Computed properties of Sr2Mn2OTe2F2 (I4/mmm)

Sr2Mn2OTe2F2 was derived from Sr2Mn2OSe2F2 (I4/mmm) by replacing Se by Te.

Our DFT code relaxed the cell in HSE06, with our DFT code's soft PAW datasets, plane waves to 420 eV, Gaussian smearing of 0.1 eV, and energies, forces and stresses corrected to twice the k-points along each axis by r2SCAN's change. A copy was also relaxed with r2SCAN (our DFT code) and the machine-learned potential SevenNet-l3i5.

Computing times, on virtual CPUs of a shared AMD EPYC server
Method | k-points | One run
HSE06 (our DFT code) | 4×4×4 | 1.9 min on 4 CPUs
r2SCAN (our DFT code) | 7×7×7 | 3.4 min on 1 CPU
r2SCAN+rVV10 (our DFT code) | 7×7×7 | 61 s on 2 CPUs
HISS (our DFT code) | 4×4×4 | 1.7 min on 4 CPUs
SevenNet-l3i5 | n/a | under 1 s on 1 CPU
PBEsol+DMFT (w2dynamics) | 8×8×8 | not given
One run is the wall time to compute the 9-atom cell from scratch, at fixed geometry with those k-points, plus any analysis of its bands, orbitals and charges, which differs between methods. Semilocal runs correct the energies, forces and stresses of HSE06 (our DFT code) and HISS (our DFT code) for a coarse k-mesh, and a single run's time leaves them out. DMFT's k-points and times are for primitive cells, which can have fewer atoms, and one run covers its bands and all the iterations of its loop.

Spin-orbit coupling is left out of the properties listed below, though the crystal holds Te. The formation energy's elemental references include antiferromagnetic fcc Mn. The HSE06 k-mesh is coarse, which can put its gap about 0.05 eV off. Bulk Sr2Mn2OTe2F2 was computed with one antiparallel order, which can lower its symmetry. At its relaxed geometry under PBEsol, the parallel order ends about 280 meV per magnetic atom higher, and no other order was tried.

data_Sr2Mn2OTe2F2
_symmetry_space_group_name_H-M 'I4/mmm'
_symmetry_Int_Tables_number 139
_cell_length_a 4.228
_cell_length_b 4.228
_cell_length_c 20.561
_cell_angle_alpha 90
_cell_angle_beta 90
_cell_angle_gamma 90
loop_
_atom_site_label
_atom_site_fract_x
_atom_site_fract_y
_atom_site_fract_z
O1 0 0 0
F1 0 0.5 0.25
Mn1 0 0.5 0
Te1 0 0 0.3976
Sr1 0 0 0.1839

Band gap (eV): HSE06 gives 2.39, r2SCAN gives 1.19
Formation energy (eV/atom): HSE06 gives −2.352, r2SCAN gives −2.410
Volume per atom (Å³): HSE06 gives 20.42, r2SCAN gives 20.20, SevenNet-l3i5 gives 20.67
Bulk modulus (GPa): SevenNet-l3i5 gives 61
Harmonic-mean electron mass (m_e): r2SCAN gives 0.756

PBEsol in our DFT code disagrees on the band gap, giving 0.00 eV. LDA in the program VASP disagrees on the band gap, giving 0.06 eV. Dynamical mean-field theory (PBEsol+DMFT in w2dynamics; U = 6.8 eV and J = 0.76 eV on Mn d; a static U of 12 eV on F p and 8 eV on O p and 2 eV on Te p) describes the paramagnet at 600 K. Such results depend on U and J, and a gap is typically 0.6 eV off. The paramagnet is an insulator, whose states are 35% Mn d just below the gap and 18% just above. It has a gap of about 3.2 eV and unscreened d moments of up to 4.8 μB.

At 0 K, HSE06 finds no imaginary vibration at the zone centre.